Relaxed structures from a DFT study of N on O's site in ZrO2 (Pca21)

They can include metastable forms and reference structures, such as a clean host or a free molecule. Learned potentials proposed many of the starting structures, and made any amorphous part.

A periodic cell (NO63Zr32, charge +1), relaxed in DD-RSH-CAM:
96
Lattice="10.5722 0 0 5.2861 -10.1442 0 5.2861 0 -10.1948" pbc="T T T"
Zr 16.016 -8.929 -10.19
Zr 18.69 -6.261 -10.182
Zr 16.019 -3.895 -10.151
Zr 10.742 -3.837 -10.168
Zr 8.099 -1.19 -10.187
Zr 13.383 -1.184 -10.186
O 19.991 -9.974 -8.905
O 14.663 -9.933 -8.863
O 17.389 -5.22 -8.875
O 12.052 -5.101 -8.945
O 14.697 -5.125 -8.909
O 9.406 -4.877 -8.899
O 6.722 -0.227 -8.897
O 12.052 -0.121 -8.908
O 13.062 -7.426 -8.553
N 11.612 -7.745 -8.503
O 16.53 -7.87 -8.434
O 8.779 -7.335 -8.446
O 6.003 -2.902 -8.367
O 11.317 -2.796 -8.402
O 13.977 -2.263 -8.441
O 8.666 -2.185 -8.395
Zr 18.356 -8.943 -7.631
Zr 10.411 -6.187 -7.614
Zr 15.857 -6.182 -7.552
Zr 13.076 -3.872 -7.609
Zr 7.809 -3.832 -7.615
Zr 5.108 -1.211 -7.644
Zr 10.433 -1.184 -7.61
Zr 13.032 -9.166 -7.518
O 9.094 -9.99 -6.37
O 11.792 -5.231 -6.357
O 14.443 -4.913 -6.361
O 11.761 -0.132 -6.36
O 14.414 -10.057 -6.29
O 6.512 -5.187 -6.323
O 9.13 -4.901 -6.34
O 6.441 -0.178 -6.347
O 15.068 -7.353 -6.01
O 7.174 -7.853 -5.93
O 9.851 -7.295 -5.878
O 12.494 -2.842 -5.864
O 9.861 -2.254 -5.852
O 4.55 -2.22 -5.862
O 12.499 -7.979 -5.778
O 7.212 -2.837 -5.835
Zr 16.017 -8.951 -5.093
Zr 10.739 -8.924 -5.056
Zr 8.123 -6.261 -5.057
Zr 13.39 -6.281 -5.092
Zr 10.759 -3.878 -5.055
Zr 13.388 -1.193 -5.071
Zr 5.452 -3.839 -5.048
Zr 8.114 -1.235 -5.01
O 9.408 -9.997 -3.812
O 14.713 -9.993 -3.784
O 6.777 -5.207 -3.803
O 12.066 -5.233 -3.799
O 9.425 -4.927 -3.797
O 14.708 -4.933 -3.813
O 6.771 -0.149 -3.793
O 12.049 -0.147 -3.819
O 6.046 -7.885 -3.41
O 13.983 -7.315 -3.355
O 11.308 -7.917 -3.279
O 8.696 -7.306 -3.334
O 6.043 -2.817 -3.312
O 11.334 -2.843 -3.304
O 3.399 -2.235 -3.307
O 8.703 -2.232 -3.291
Zr 7.781 -8.948 -2.56
Zr 13.073 -8.945 -2.525
Zr 5.137 -6.283 -2.548
Zr 10.429 -6.267 -2.502
Zr 7.781 -3.862 -2.537
Zr 13.067 -3.878 -2.521
Zr 5.141 -1.169 -2.523
Zr 10.437 -1.196 -2.509
O 9.111 -9.972 -1.259
O 14.391 -10.008 -1.266
O 6.472 -5.207 -1.269
O 3.834 -4.917 -1.259
O 9.11 -4.877 -1.267
O 1.197 -0.139 -1.262
O 6.469 -0.137 -1.255
O 11.753 -5.223 -1.237
O 7.131 -7.867 -0.916
O 12.464 -7.89 -0.768
O 4.529 -7.323 -0.82
O 7.191 -2.821 -0.781
O 4.551 -2.195 -0.75
O 9.768 -7.292 -0.729
O 1.907 -2.847 -0.742
O 9.86 -2.229 -0.74
Zr 7.986 -6.204 -0.095
Zr 5.484 -8.939 -0.01

A periodic cell (NO63Zr32, net moment 1 μB), relaxed in DD-RSH-CAM:
96
Lattice="10.5722 0 0 5.2861 -10.1442 0 5.2861 0 -10.1948" pbc="T T T"
Zr 16.02 -8.949 -10.173
Zr 13.372 -6.264 -10.176
Zr 18.661 -6.265 -10.173
Zr 10.733 -3.874 -10.181
Zr 16.018 -3.881 -10.173
Zr 8.097 -1.198 -10.174
Zr 13.376 -1.194 -10.172
O 14.691 -9.997 -8.9
O 19.984 -9.966 -8.907
O 12.022 -5.233 -8.897
O 17.314 -5.226 -8.907
O 9.368 -4.879 -8.911
O 14.67 -4.921 -8.907
O 6.759 -0.188 -8.913
O 12.049 -0.144 -8.909
N 11.31 -7.902 -8.396
O 16.58 -7.916 -8.4
O 8.652 -7.274 -8.391
O 13.915 -7.304 -8.408
O 6.01 -2.852 -8.401
O 11.31 -2.846 -8.408
O 8.665 -2.22 -8.394
O 13.951 -2.218 -8.404
Zr 13.08 -8.982 -7.621
Zr 18.346 -8.939 -7.626
Zr 15.692 -6.26 -7.621
Zr 10.375 -6.177 -7.606
Zr 7.747 -3.864 -7.628
Zr 13.055 -3.872 -7.619
Zr 5.133 -1.18 -7.633
Zr 10.422 -1.198 -7.617
O 9.114 -9.981 -6.363
O 6.451 -5.221 -6.357
O 14.385 -4.919 -6.359
O 6.471 -0.148 -6.363
O 11.76 -0.148 -6.363
O 14.414 -10.007 -6.34
O 11.744 -5.205 -6.343
O 9.081 -4.896 -6.341
O 7.199 -7.915 -5.853
O 15.131 -7.299 -5.86
O 7.19 -2.837 -5.854
O 12.485 -2.835 -5.858
O 4.555 -2.221 -5.862
O 9.846 -2.229 -5.85
O 12.516 -7.944 -5.799
O 9.844 -7.279 -5.846
Zr 16.024 -8.954 -5.077
Zr 10.748 -8.932 -5.084
Zr 8.088 -6.267 -5.066
Zr 13.378 -6.272 -5.071
Zr 5.444 -3.872 -5.075
Zr 10.737 -3.868 -5.056
Zr 8.096 -1.197 -5.068
Zr 13.389 -1.186 -5.084
O 9.401 -9.985 -3.812
O 14.687 -9.991 -3.803
O 6.756 -5.22 -3.809
O 12.046 -5.223 -3.801
O 9.4 -4.92 -3.801
O 14.688 -4.919 -3.808
O 6.756 -0.153 -3.807
O 12.046 -0.151 -3.82
O 6.024 -7.92 -3.309
O 11.302 -7.919 -3.294
O 8.663 -7.295 -3.3
O 13.953 -7.297 -3.307
O 6.023 -2.842 -3.306
O 11.314 -2.845 -3.3
O 3.382 -2.225 -3.31
O 8.67 -2.235 -3.312
Zr 7.777 -8.957 -2.537
Zr 13.053 -8.946 -2.529
Zr 5.123 -6.269 -2.528
Zr 10.414 -6.265 -2.522
Zr 7.768 -3.879 -2.528
Zr 13.062 -3.877 -2.524
Zr 5.129 -1.186 -2.532
Zr 10.412 -1.197 -2.532
O 9.109 -9.987 -1.259
O 14.384 -10.008 -1.271
O 6.464 -5.224 -1.258
O 11.75 -5.225 -1.256
O 3.822 -4.92 -1.26
O 9.105 -4.916 -1.258
O 1.192 -0.166 -1.282
O 6.461 -0.151 -1.259
O 7.186 -7.916 -0.762
O 12.476 -7.918 -0.753
O 4.532 -7.309 -0.788
O 9.835 -7.293 -0.751
O 1.914 -2.852 -0.751
O 7.198 -2.843 -0.759
O 4.556 -2.226 -0.763
O 9.843 -2.224 -0.757
Zr 5.449 -8.962 -0.03

A periodic cell (NO63Zr32, charge -1), relaxed in DD-RSH-CAM:
96
Lattice="10.5722 0 0 5.2861 -10.1442 0 5.2861 0 -10.1948" pbc="T T T"
Zr 16.012 -8.95 -10.172
Zr 18.671 -6.266 -10.172
Zr 10.729 -3.873 -10.161
Zr 16.015 -3.886 -10.163
Zr 8.088 -1.192 -10.182
Zr 13.377 -1.19 -10.174
Zr 10.763 -8.905 -10.12
Zr 13.356 -6.291 -10.137
O 14.674 -9.998 -8.921
O 19.949 -10.005 -8.918
O 12.069 -5.167 -8.913
O 17.332 -5.228 -8.905
O 9.4 -4.922 -8.914
O 14.695 -4.918 -8.897
O 6.749 -0.221 -8.904
O 12.032 -0.153 -8.913
N 11.355 -7.902 -8.42
O 16.598 -7.928 -8.402
O 8.636 -7.295 -8.404
O 14.009 -7.292 -8.404
O 6.014 -2.865 -8.389
O 11.309 -2.827 -8.399
O 8.67 -2.24 -8.41
O 13.956 -2.228 -8.403
Zr 18.347 -8.955 -7.637
Zr 13.003 -8.923 -7.65
Zr 10.441 -6.299 -7.639
Zr 15.71 -6.267 -7.625
Zr 7.778 -3.885 -7.619
Zr 13.06 -3.868 -7.616
Zr 5.134 -1.185 -7.64
Zr 10.399 -1.181 -7.625
O 9.117 -9.988 -6.364
O 14.401 -4.915 -6.356
O 11.764 -0.16 -6.366
O 14.413 -9.997 -6.349
O 6.47 -5.224 -6.349
O 11.764 -5.226 -6.349
O 9.092 -4.895 -6.329
O 6.472 -0.163 -6.35
O 7.202 -7.922 -5.862
O 7.194 -2.839 -5.853
O 4.553 -2.226 -5.859
O 9.843 -2.231 -5.856
O 12.505 -7.935 -5.803
O 9.844 -7.284 -5.829
O 15.137 -7.289 -5.849
O 12.484 -2.848 -5.842
Zr 16.019 -8.958 -5.092
Zr 10.743 -8.944 -5.083
Zr 8.098 -6.266 -5.074
Zr 13.384 -6.26 -5.074
Zr 5.454 -3.875 -5.077
Zr 10.729 -3.889 -5.076
Zr 8.102 -1.187 -5.08
Zr 13.386 -1.192 -5.082
O 9.4 -9.997 -3.821
O 14.686 -9.99 -3.808
O 6.76 -5.219 -3.805
O 12.042 -5.225 -3.803
O 9.401 -4.92 -3.791
O 14.687 -4.919 -3.809
O 6.758 -0.154 -3.806
O 12.038 -0.156 -3.825
O 6.014 -7.914 -3.332
O 11.294 -7.923 -3.292
O 8.661 -7.302 -3.309
O 13.942 -7.294 -3.304
O 6.017 -2.843 -3.309
O 11.3 -2.847 -3.301
O 3.373 -2.224 -3.305
O 8.663 -2.232 -3.308
Zr 7.755 -8.955 -2.541
Zr 13.052 -8.949 -2.524
Zr 5.123 -6.271 -2.525
Zr 10.4 -6.275 -2.517
Zr 7.766 -3.879 -2.517
Zr 13.046 -3.875 -2.525
Zr 5.126 -1.189 -2.531
Zr 10.413 -1.185 -2.515
O 9.103 -9.99 -1.273
O 14.356 -10.027 -1.284
O 6.441 -5.218 -1.253
O 11.739 -5.227 -1.256
O 3.807 -4.914 -1.264
O 1.189 -0.16 -1.265
O 6.449 -0.15 -1.259
O 9.081 -4.935 -1.243
O 7.205 -7.903 -0.82
O 12.476 -7.918 -0.755
O 4.53 -7.303 -0.789
O 9.839 -7.3 -0.752
O 1.908 -2.853 -0.752
O 7.191 -2.839 -0.764
O 4.552 -2.225 -0.765
O 9.837 -2.24 -0.758

A periodic cell (NO63Zr32, charge +4, atomic moments summing to 0.8 μB), relaxed in r2SCAN:
96
Lattice="10.5722 0 0 5.2861 -10.1442 0 5.2861 0 -10.1948" pbc="T T T"
Zr 18.595 -6.241 -10.184
Zr 8.043 -1.206 -10.166
Zr 13.369 -1.179 -10.178
O 11.928 -5.288 -8.951
O 9.234 -4.696 -8.96
O 14.704 -9.992 -8.916
O 19.939 -9.902 -8.898
O 17.24 -5.233 -8.885
O 14.593 -4.895 -8.912
O 12.01 -0.175 -8.908
O 6.7 -0.042 -8.937
O 16.603 -7.896 -8.431
O 13.912 -7.312 -8.426
O 11.263 -2.923 -8.386
O 5.986 -2.815 -8.375
O 8.736 -7.205 -8.314
O 13.923 -2.155 -8.343
O 8.572 -2.091 -8.27
O 11.31 -7.926 -7.875
Zr 10.311 -5.931 -7.788
Zr 13.273 -9.088 -7.713
Zr 18.324 -8.928 -7.657
Zr 13.048 -3.862 -7.664
Zr 15.674 -6.242 -7.647
Zr 7.682 -3.821 -7.628
Zr 10.466 -1.222 -7.641
Zr 5.116 -1.132 -7.631
N 11.147 -7.726 -6.556
O 11.767 -5.238 -6.37
O 14.422 -4.819 -6.35
O 6.59 -0.184 -6.355
O 11.807 -0.152 -6.359
O 14.492 -9.959 -6.345
O 9.161 -9.864 -6.309
O 6.417 -5.214 -6.341
O 9.129 -5.046 -6.35
O 7.237 -7.879 -5.874
O 12.36 -7.854 -5.945
O 15.042 -7.298 -5.864
O 7.219 -2.916 -5.759
O 12.495 -2.869 -5.845
O 9.859 -2.234 -5.84
O 4.6 -2.086 -5.792
Zr 16.041 -8.94 -5.072
Zr 10.733 -3.883 -5.058
Zr 5.402 -3.81 -5.068
Zr 8.138 -1.22 -5.107
Zr 13.334 -1.194 -5.083
Zr 7.901 -6.171 -5.015
Zr 13.443 -6.117 -5.047
Zr 10.705 -9.252 -4.904
O 14.638 -9.951 -3.823
O 11.982 -5.262 -3.802
O 6.656 -5.227 -3.782
O 9.316 -4.909 -3.821
O 14.622 -4.891 -3.806
O 6.699 -0.26 -3.798
O 12.005 -0.15 -3.806
O 9.324 -10.057 -3.722
O 8.737 -7.378 -3.506
O 11.313 -7.96 -3.392
O 6.044 -7.901 -3.285
O 13.939 -7.284 -3.312
O 11.275 -2.881 -3.288
O 3.337 -2.245 -3.283
O 8.639 -2.192 -3.283
O 5.967 -2.911 -3.206
Zr 13.052 -8.953 -2.554
Zr 10.404 -6.266 -2.574
Zr 10.4 -1.2 -2.566
Zr 7.777 -8.953 -2.511
Zr 5.097 -6.268 -2.501
Zr 7.775 -3.859 -2.529
Zr 13.025 -3.884 -2.508
Zr 5.09 -1.263 -2.449
O 14.43 -9.945 -1.272
O 6.516 -5.267 -1.278
O 3.837 -4.915 -1.265
O 9.146 -4.897 -1.279
O 1.192 -0.206 -1.286
O 6.492 -0.174 -1.263
O 9.101 -9.981 -1.219
O 11.751 -5.272 -1.249
O 9.782 -7.327 -0.853
O 12.481 -7.925 -0.776
O 7.145 -7.953 -0.689
O 4.557 -7.252 -0.659
O 1.9 -2.888 -0.71
O 7.195 -2.858 -0.72
O 4.517 -2.203 -0.678
O 9.834 -2.184 -0.732
Zr 5.38 -9.029 -0.105
Zr 5.454 -3.882 -0.066
Zr 10.736 -8.954 -0.024
Zr 8.094 -6.263 -0.03
Zr 10.697 -3.883 -0.002

A periodic cell (NO63Zr32, charge +2, atomic moments summing to 0.7 μB), relaxed in r2SCAN:
96
Lattice="10.5722 0 0 5.2861 -10.1442 0 5.2861 0 -10.1948" pbc="T T T"
Zr 16.02 -3.889 -10.178
Zr 8.091 -1.166 -10.186
O 11.96 -5.184 -8.961
O 14.658 -9.906 -8.854
O 19.954 -9.92 -8.901
O 17.332 -5.237 -8.892
O 14.622 -5.092 -8.906
O 9.33 -4.808 -8.911
O 6.678 -0.162 -8.902
O 12.019 -0.162 -8.902
N 12.988 -7.442 -8.57
O 16.536 -7.898 -8.416
O 11.64 -7.744 -8.412
O 8.767 -7.29 -8.413
O 11.287 -2.868 -8.374
O 13.939 -2.229 -8.405
O 5.975 -2.909 -8.338
O 8.616 -2.111 -8.331
Zr 5.093 -1.193 -7.651
Zr 18.344 -8.944 -7.646
Zr 15.834 -6.188 -7.58
Zr 10.344 -6.113 -7.627
Zr 13.065 -3.902 -7.648
Zr 7.778 -3.824 -7.639
Zr 10.457 -1.202 -7.625
Zr 13.099 -9.232 -7.453
O 9.13 -9.954 -6.367
O 11.82 -5.282 -6.372
O 9.161 -4.882 -6.371
O 14.46 -4.901 -6.365
O 11.8 -0.167 -6.357
O 14.474 -10.075 -6.263
O 6.529 -5.227 -6.342
O 6.476 -0.246 -6.326
O 15.053 -7.372 -6.021
O 7.179 -7.891 -5.885
O 9.869 -7.276 -5.879
O 12.509 -8.016 -5.781
O 7.235 -2.9 -5.785
O 12.522 -2.886 -5.847
O 4.57 -2.19 -5.833
O 9.882 -2.243 -5.809
Zr 16.025 -8.967 -5.087
Zr 10.723 -8.949 -5.072
Zr 8.116 -6.26 -5.076
Zr 13.38 -6.28 -5.105
Zr 5.435 -3.857 -5.071
Zr 10.771 -3.894 -5.075
Zr 13.386 -1.194 -5.09
Zr 8.105 -1.26 -4.999
O 9.363 -9.962 -3.806
O 14.671 -9.968 -3.776
O 6.723 -5.254 -3.826
O 12.028 -5.271 -3.803
O 9.378 -4.895 -3.82
O 14.655 -4.907 -3.82
O 6.726 -0.184 -3.795
O 12.016 -0.183 -3.815
O 6.023 -7.924 -3.354
O 11.287 -7.946 -3.265
O 8.666 -7.264 -3.294
O 13.967 -7.291 -3.327
O 6.014 -2.852 -3.28
O 11.311 -2.881 -3.278
O 3.376 -2.206 -3.276
O 8.677 -2.194 -3.228
Zr 7.782 -8.953 -2.562
Zr 13.059 -8.954 -2.555
Zr 5.129 -6.269 -2.564
Zr 7.767 -3.88 -2.576
Zr 10.437 -6.248 -2.532
Zr 13.069 -3.887 -2.534
Zr 5.132 -1.164 -2.536
Zr 10.446 -1.197 -2.537
O 14.453 -9.941 -1.255
O 6.498 -5.214 -1.312
O 3.87 -4.886 -1.265
O 9.174 -4.81 -1.291
O 1.23 -0.177 -1.269
O 6.515 -0.176 -1.258
O 9.14 -9.936 -1.248
O 11.791 -5.25 -1.244
O 7.138 -7.902 -0.837
O 12.49 -7.92 -0.747
O 4.57 -7.271 -0.749
O 9.79 -7.257 -0.706
O 1.928 -2.867 -0.702
O 7.216 -2.861 -0.74
O 4.565 -2.153 -0.705
O 9.89 -2.165 -0.688
Zr 8.006 -6.172 -0.156
Zr 5.425 -8.996 -0.077
Zr 10.736 -8.94 -0.015
Zr 13.386 -6.246 -0.011
Zr 5.442 -3.845 -0.02
Zr 8.092 -1.181 -0.007
